Computed properties of TiPb2S6 (P-3m1)

TiPb2S6 was derived from TiSn2S6 (P-3m1; itself made from SnS2 by substitution) by replacing Sn by Pb.

Method
The geometry is from PBE+D3(BJ) (VASP, 450 eV cutoff) under symmetry constraints. Single-point runs followed with the hybrid B3LYP (VASP) and r2SCAN+rVV10 (VASP).

Computing times, on virtual CPUs of a shared server
Method | k-points | One run
PBE+D3(BJ) (VASP) | 10×10×2 | 4.4 min on 1 CPU
r2SCAN+rVV10 (VASP) | 10×10×2 | 10 min on 2 CPUs
B3LYP (VASP) | 6×6×1 | 5.8 min on 4 CPUs
One run is the wall time to compute the 9-atom cell from scratch, at fixed geometry with those k-points, plus any analysis of its bands, orbitals and charges, which differs between methods.

The B3LYP k-mesh misses a band edge, which was reached by a step of 0.27 eV along the PBE+D3(BJ) bands. Spin-orbit coupling is left out of the properties listed below, though the crystal holds Pb. The formation energy's elemental references include the S8 molecule.

Structure
data_TiPb2S6
_symmetry_space_group_name_H-M 'P-3m1'
_symmetry_Int_Tables_number 164
_cell_length_a 3.681
_cell_length_b 3.681
_cell_length_c 16.814
_cell_angle_alpha 90
_cell_angle_beta 90
_cell_angle_gamma 120
loop_
_atom_site_label
_atom_site_fract_x
_atom_site_fract_y
_atom_site_fract_z
S1 0.6667 0.3333 0.0751
S2 0.3333 0.6667 0.2652
S3 0.6667 0.3333 0.4234
Ti1 0 0 0.5
Pb1 0 0 0.1704

Ti has 6 S at 2.48 Å; Pb has 6 S at 2.66 Å.

Properties
Property | Method and value
Band gap (eV) | PBE+D3(BJ) gives 0.02, B3LYP gives 0.91, r2SCAN+rVV10 gives 0.16
Formation energy (eV/atom) | PBE+D3(BJ) gives −0.461
Volume per atom (Å³) | PBE+D3(BJ) gives 21.93